Relaxed structures: Sc2Si2O7

One point defect at a time was put into Sc2Si2O7: Si vacancy; Sc vacancy. The perfect cell has 33 atoms. Its lattice was held, and the atoms relaxed.

A neutral Sc vacancy in Sc2Si2O7 (C2/m), 33-atom cell, spin-polarized, relaxed in r2SCAN (VASP):
{"group": "C2", "cell": {"a": 12.557, "b": 8.52, "c": 7.148, "beta": 93.35}, "sites": [["O", "2a", 0, 0.1295, 0], ["O", "4c", 0.0046, 0.512, 0.2808], ["O", "4c", 0.0271, 0.8187, 0.2014], ["O", "4c", 0.0581, 0.1681, 0.6751], ["O", "4c", 0.1145, 0.6568, 0.9972], ["O", "4c", 0.1427, 0.7327, 0.6445], ["O", "4c", 0.1567, 0.3161, 0.396], ["O", "4c", 0.1668, 0.3099, 0.9636], ["O", "4c", 0.1813, 0.9991, 0.9249], ["O", "4c", 0.2101, 0.0162, 0.3492], ["O", "4c", 0.2264, 0.6651, 0.3333], ["Sc", "2b", 0, 0.3395, 0.5], ["Sc", "4c", 0.165, 0.4725, 0.1807], ["Sc", "4c", 0.1866, 0.8589, 0.1589], ["Si", "4c", 0.0571, 0.671, 0.7854], ["Si", "4c", 0.1066, 0.1516, 0.8869], ["Si", "4c", 0.2449, 0.1787, 0.4428]]}
